Relaxed structures: SnSi7

In SnSi7, one Si atom in 28 (next to 4 Si) was replaced by P, Ga or In. All runs used one cell of 32 atoms, in which the atoms and the lattice relaxed.

P substituting for Si (next to 4 Si) in SnSi7 (P-43m), 1 in 28, relaxed in r2SCAN (VASP):
{"group": "I-42m", "cell": {"a": 11.097, "c": 11.194}, "sites": [["P", "2a", 0, 0, 0], ["Si", "2b", 0, 0, 0.5], ["Si", "4c", 0, 0.5, 0], ["Si", "8i", 0.1178, 0.1178, 0.8694], ["Si", "8i", 0.1196, 0.1196, 0.3692], ["Si", "16j", 0.0016, 0.2495, 0.2495], ["Si", "16j", 0.1183, 0.3807, 0.6318], ["Sn", "8i", 0.2492, 0.2492, 0.0014]]}

P substituting for Si (next to 4 Si) in SnSi7 (P-43m), 1 in 28, relaxed in PBEsol (VASP):
{"group": "I-42m", "cell": {"a": 11.077, "c": 11.179}, "sites": [["P", "2a", 0, 0, 0], ["Si", "2b", 0, 0, 0.5], ["Si", "4c", 0, 0.5, 0], ["Si", "8i", 0.1176, 0.1176, 0.8695], ["Si", "8i", 0.1196, 0.1196, 0.3692], ["Si", "16j", 0.0017, 0.2495, 0.2494], ["Si", "16j", 0.1181, 0.3807, 0.6319], ["Sn", "8i", 0.2491, 0.2491, 0.0015]]}

Ga substituting for Si (next to 4 Si) in SnSi7 (P-43m), 1 in 28, relaxed in r2SCAN (VASP):
{"group": "I-42m", "cell": {"a": 11.158, "c": 11.196}, "sites": [["Ga", "2a", 0, 0, 0], ["Si", "2b", 0, 0, 0.5], ["Si", "4c", 0, 0.5, 0], ["Si", "8i", 0.1189, 0.1189, 0.3692], ["Si", "8i", 0.1199, 0.1199, 0.8658], ["Si", "16j", 0.0014, 0.2507, 0.7486], ["Si", "16j", 0.118, 0.3802, 0.1301], ["Sn", "8i", 0.2494, 0.2494, 0.999]]}

Ga substituting for Si (next to 4 Si) in SnSi7 (P-43m), 1 in 28, relaxed in PBEsol (VASP):
{"group": "I-42m", "cell": {"a": 11.14, "c": 11.177}, "sites": [["Ga", "2a", 0, 0, 0], ["Si", "2b", 0, 0, 0.5], ["Si", "4c", 0, 0.5, 0], ["Si", "8i", 0.1189, 0.1189, 0.3691], ["Si", "8i", 0.1196, 0.1196, 0.8659], ["Si", "16j", 0.0015, 0.2507, 0.7486], ["Si", "16j", 0.1179, 0.3801, 0.1301], ["Sn", "8i", 0.2494, 0.2494, 0.9989]]}

In substituting for Si (next to 4 Si) in SnSi7 (P-43m), 1 in 28, relaxed in r2SCAN (VASP):
{"group": "I-42m", "cell": {"a": 11.194, "c": 11.277}, "sites": [["In", "2a", 0, 0, 0], ["Si", "2b", 0, 0, 0.5], ["Si", "4c", 0, 0.5, 0], ["Si", "8i", 0.1185, 0.1185, 0.37], ["Si", "8i", 0.1263, 0.1263, 0.8575], ["Si", "16j", 0.0014, 0.2527, 0.746], ["Si", "16j", 0.1165, 0.38, 0.1291], ["Sn", "8i", 0.2499, 0.2499, 0.4996]]}

In substituting for Si (next to 4 Si) in SnSi7 (P-43m), 1 in 28, relaxed in PBEsol (VASP):
{"group": "I-42m", "cell": {"a": 11.174, "c": 11.256}, "sites": [["In", "2a", 0, 0, 0], ["Si", "2b", 0, 0, 0.5], ["Si", "4c", 0, 0.5, 0], ["Si", "8i", 0.1185, 0.1185, 0.3699], ["Si", "8i", 0.126, 0.126, 0.8577], ["Si", "16j", 0.0013, 0.2528, 0.7458], ["Si", "16j", 0.1164, 0.3799, 0.1291], ["Sn", "8i", 0.2499, 0.2499, 0.4995]]}
